Relaxed structures: W4Mo3N7

The Mo and W atoms of W4Mo3N7 were arranged in different patterns on the sites that they share. All patterns used one cell of 14 atoms with 7 of these sites, and the atoms and the lattice relaxed.

W4Mo3N7 (P-6m2), P-6m2 order with 21% unlike pairs, relaxed in r2SCAN (VASP):
{"group": "P-6m2", "cell": {"a": 2.862, "c": 20.175}, "sites": [["Mo", "1a", 0, 0, 0], ["Mo", "2g", 0, 0, 0.2855], ["N", "1f", "2/3", "1/3", 0.5], ["N", "2i", "2/3", "1/3", 0.0738], ["N", "2i", "2/3", "1/3", 0.2109], ["N", "2i", "2/3", "1/3", 0.3604], ["W", "2g", 0, 0, 0.1426], ["W", "2g", 0, 0, 0.4284]]}

W4Mo3N7 (P-6m2), P-6m2 order with 21% unlike pairs, relaxed in PBEsol (VASP):
{"group": "P-6m2", "cell": {"a": 2.848, "c": 20.021}, "sites": [["Mo", "1a", 0, 0, 0], ["Mo", "2g", 0, 0, 0.2854], ["N", "1f", "2/3", "1/3", 0.5], ["N", "2i", "2/3", "1/3", 0.0733], ["N", "2i", "2/3", "1/3", 0.2116], ["N", "2i", "2/3", "1/3", 0.3594], ["W", "2g", 0, 0, 0.1426], ["W", "2g", 0, 0, 0.4282]]}

W4Mo3N7 (P-6m2), P-6m2 order with 14% unlike pairs, relaxed in r2SCAN (VASP):
{"group": "P-6m2", "cell": {"a": 2.864, "c": 20.153}, "sites": [["Mo", "1a", 0, 0, 0], ["Mo", "2g", 0, 0, 0.4296], ["N", "1f", "2/3", "1/3", 0.5], ["N", "2i", "2/3", "1/3", 0.0757], ["N", "2i", "2/3", "1/3", 0.2152], ["N", "2i", "2/3", "1/3", 0.3543], ["W", "2g", 0, 0, 0.1432], ["W", "2g", 0, 0, 0.2865]]}

W4Mo3N7 (P-6m2), P-6m2 order with 14% unlike pairs, relaxed in PBEsol (VASP):
{"group": "P-6m2", "cell": {"a": 2.849, "c": 20.006}, "sites": [["Mo", "1a", 0, 0, 0], ["Mo", "2g", 0, 0, 0.4296], ["N", "1f", "2/3", "1/3", 0.5], ["N", "2i", "2/3", "1/3", 0.0744], ["N", "2i", "2/3", "1/3", 0.2151], ["N", "2i", "2/3", "1/3", 0.3552], ["W", "2g", 0, 0, 0.1429], ["W", "2g", 0, 0, 0.2866]]}

W4Mo3N7 (P3m1), relaxed in PBEsol (VASP):
{"group": "P3m1", "cell": {"a": 2.848, "c": 19.999}, "sites": [["Mo", "1a", 0, 0, 0.1394], ["Mo", "1a", 0, 0, 0.7126], ["Mo", "1a", 0, 0, 0.9984], ["N", "1c", "2/3", "1/3", 0.0685], ["N", "1c", "2/3", "1/3", 0.2131], ["N", "1c", "2/3", "1/3", 0.3541], ["N", "1c", "2/3", "1/3", 0.4978], ["N", "1c", "2/3", "1/3", 0.6391], ["N", "1c", "2/3", "1/3", 0.7867], ["N", "1c", "2/3", "1/3", 0.9248], ["W", "1a", 0, 0, 0.2822], ["W", "1a", 0, 0, 0.4261], ["W", "1a", 0, 0, 0.5699], ["W", "1a", 0, 0, 0.8555]]}

W4Mo3N7 (P-6m2), P-6m2 order with 7% unlike pairs, relaxed in r2SCAN (VASP):
{"group": "P-6m2", "cell": {"a": 2.863, "c": 20.121}, "sites": [["Mo", "1b", 0, 0, 0.5], ["Mo", "2g", 0, 0, 0.3587], ["N", "1e", "2/3", "1/3", 0], ["N", "2i", "2/3", "1/3", 0.1443], ["N", "2i", "2/3", "1/3", 0.2844], ["N", "2i", "2/3", "1/3", 0.4293], ["W", "2g", 0, 0, 0.0719], ["W", "2g", 0, 0, 0.2156]]}

W4Mo3N7 (P-6m2), P-6m2 order with 7% unlike pairs, relaxed in PBEsol (VASP):
{"group": "P-6m2", "cell": {"a": 2.848, "c": 19.994}, "sites": [["Mo", "1b", 0, 0, 0.5], ["Mo", "2g", 0, 0, 0.3588], ["N", "1e", "2/3", "1/3", 0], ["N", "2i", "2/3", "1/3", 0.1444], ["N", "2i", "2/3", "1/3", 0.2852], ["N", "2i", "2/3", "1/3", 0.4293], ["W", "2g", 0, 0, 0.072], ["W", "2g", 0, 0, 0.2159]]}
